Computed properties of Li8Be4SnGe3 (P-43m)

Li8Be4SnGe3 was modelled from Li2MgSi (F-43m) by replacing Si by Sn, then replacing Mg by Be, then replacing 75% of the Sn by Ge in an ordered pattern.

The geometry is from HSE06 (VASP, 520 eV cutoff) under symmetry constraints. Values from r2SCAN (VASP) follow a separate relaxation.

Computing times, on virtual CPUs of a shared AMD EPYC server
Method | k-points | One run
HSE06 (VASP) | 3×3×3 | not given
r2SCAN (VASP) | 5×5×5 | not given
rSCAN (GPAW) | 5×5×5 | 2.3 min on 2 CPUs
TM (VASP) | 5×5×5 | not given
HSEsol (VASP) | 3×3×3 | not given
One run is the wall time to compute the 16-atom cell from scratch, at fixed geometry with those k-points, plus any analysis of its bands, orbitals and charges, which differs between methods. Semilocal runs correct the energies, forces and stresses of HSE06 (VASP) and HSEsol (VASP) for a coarse k-mesh, and a single run's time leaves them out.

The HSE06 k-mesh is coarse, which can put its gap about 0.05 eV off.

The crystal is cubic (P-43m). Its primitive cell in extended XYZ format, in Å:
16
Lattice="-5.8924 0 0 0 0 5.8924 0 5.8924 0" pbc="T T T"
Li -5.848 5.848 0.044
Li -5.848 2.99 2.902
Li -2.99 2.99 0.044
Li -2.99 5.848 2.902
Li -1.473 4.419 4.419
Li -1.473 1.473 1.473
Li -4.419 1.473 4.419
Li -4.419 4.419 1.473
Be -2.977 2.977 2.916
Be -2.977 5.862 0.031
Be -5.862 5.862 2.916
Be -5.862 2.977 0.031
Ge -4.419 1.473 1.473
Ge -4.419 4.419 4.419
Ge -1.473 4.419 1.473
Sn -1.473 1.473 4.419

At 0 K, the machine-learned potential MACE-MPA-0 finds no imaginary vibration at the zone centre. Its HSE06 energy of mixing from Li2BeSn and Li2BeGe in the F-43m structure is +11 meV/atom.

Property | Method and value
Band gap (eV) | HSE06 gives 0.46, r2SCAN gives 0.34
Formation energy (eV/atom) | HSE06 gives −0.225, r2SCAN gives −0.239
Volume per atom (Å³) | HSE06 gives 12.79, r2SCAN gives 12.84

In HSE06 the gap is direct in this ordered cell; the valence edge is mainly Ge p and Sn p; the conduction edge is mainly Li s, Ge s and Be p. PBEsol in the program Quantum ESPRESSO disagrees on the band gap, giving 0.04 eV. TM typically makes a semiconductor's gap 1.0 eV too narrow. TM in the program VASP disagrees on the band gap, giving 0.06 eV.